Computed properties of Hf2ZrTiC2Si2 (Pm)

Hf2ZrTiC2Si2 was built from HfTiCSi (Pm; itself made from TiSi by substitution) by making a 1 + 1 superlattice of Ti and Zr (010) planes (on the ordered crystal's own axes).

r2SCAN: meta-GGA DFT (VASP), gave the structure
SevenNet-l3i5: machine-learned potential, relaxed for itself

Computing times, on virtual CPUs of a shared AMD EPYC server
Method | k-points | One run
r2SCAN (VASP) | 12×8×6 | not given
r2SCAN (GPAW) | 12×8×6 | 10 min on 8 CPUs
mBEEF (VASP) | 12×8×6 | not given
SevenNet-l3i5 | n/a | under 1 s on 1 CPU
PBEsol+DMFT (w2dynamics) | 10×8×6 | not given
One run is the wall time to compute the 8-atom cell from scratch, at fixed geometry with those k-points, plus any analysis of its bands, orbitals and charges, which differs between methods. DMFT's k-points and times are for primitive cells, which can have fewer atoms, and one run covers its bands and all the iterations of its loop.

The formation energy's elemental references include diamond-cubic C. The density of states is a broadened average over interpolated bands, and can be 20% or more from the value at the Fermi level itself.

The crystal is monoclinic (Pm). Its primitive cell in extended XYZ format, in Å:
8
Lattice="0 0 -3.3142 0.7325 -4.8366 0 -7.3496 0.0297 0" pbc="T T T"
C -2.662 -1.076 -1.657
C -3.917 -3.723 0
Si -0.082 -3.167 0
Si -6.631 -1.658 -1.657
Zr -2.331 -3.497 -1.657
Ti -1.262 -0.826 0
Hf -4.191 -1.294 0
Hf -5.393 -3.986 -1.657

Property | Method and value
Formation energy (eV/atom) | r2SCAN gives −0.878, SevenNet-l3i5 gives −0.857
Volume per atom (Å³) | r2SCAN gives 14.72, SevenNet-l3i5 gives 14.58
Bulk modulus (GPa) | SevenNet-l3i5 gives 160
Density of states within 0.4 eV of E_F (states/eV per atom) | r2SCAN gives 0.33

It has no band gap in r2SCAN, and the states at the Fermi level are mainly Ti d and Hf d. Dynamical mean-field theory (PBEsol+DMFT in w2dynamics; U = 3.7 eV and J = 0.57 eV on Ti d) describes the paramagnet at 600 K. Such results depend on U and J. The paramagnet is a Fermi liquid. It has a mass enhancement of 1.0 and no large unscreened d moment.

At 0 K, SevenNet-l3i5 finds no imaginary vibration in a supercell of 64 atoms.